Computed properties of Na5LiCl3Br3 (P1)

Na5LiCl3Br3 was derived from Li2ClBr (P-4m2) by replacing 83.3% of the Li by Na in an ordered pattern.

The DFT code relaxed the cell in HSE06, with the DFT code's soft PAW datasets, plane waves to 420 eV, Gaussian smearing of 0.02 eV, and energies, forces and stresses corrected to twice the k-points along each axis by r2SCAN's change. A copy was also relaxed with r2SCAN.

Computing times, on virtual CPUs of a shared Intel Xeon server
Method | k-points | One run
HSE06 | 3×3×2 | 4.4 min on 1 CPU
r2SCAN | 5×5×3 | 3.4 min on 2 CPUs
r2SCAN+rVV10 | 5×5×3 | 2.7 min on 2 CPUs
One run is the wall time to compute the 12-atom cell from scratch, at fixed geometry with those k-points, plus any analysis of its bands, orbitals and charges, which differs between methods. Semilocal runs correct the energies, forces and stresses of HSE06 for a coarse k-mesh, and a single run's time leaves them out.

The formation energy's elemental references include the Br2 molecule. The HSE06 k-mesh is coarse, which can put its gap about 0.05 eV off.

data_Na5LiCl3Br3
_symmetry_space_group_name_H-M 'P1'
_symmetry_Int_Tables_number 1
_cell_length_a 6.284
_cell_length_b 7.614
_cell_length_c 8.862
_cell_angle_alpha 73.63
_cell_angle_beta 89.31
_cell_angle_gamma 66.05
loop_
_atom_site_label
_atom_site_fract_x
_atom_site_fract_y
_atom_site_fract_z
Na1 0.921 0.6529 0.0847
Na2 0.5884 0.3228 0.403
Na3 0.2576 0.9862 0.7424
Na4 0.5846 0.3312 0.9325
Li1 0.2409 0.0136 0.256
Na5 0.9096 0.686 0.5777
Cl1 0.3197 0.3079 0.1757
Cl2 0.0169 0.0094 0.4789
Cl3 0.673 0.6636 0.8343
Br1 0.0248 0.9941 0.0201
Br2 0.6263 0.6957 0.3276
Br3 0.3373 0.3366 0.6671

At 0 K, HSE06 finds no imaginary vibration at the zone centre. Its HSE06 energy of mixing from Li2ClBr and Na2ClBr in the P-4m2 structure is +4 meV/atom.

Band gap (eV): HSE06 gives 5.48, r2SCAN gives 4.94
Formation energy (eV/atom): HSE06 gives −1.782, r2SCAN gives −1.893
Volume per atom (Å³): HSE06 gives 30.77, r2SCAN gives 30.24

In HSE06 the gap is nearly direct in this ordered cell.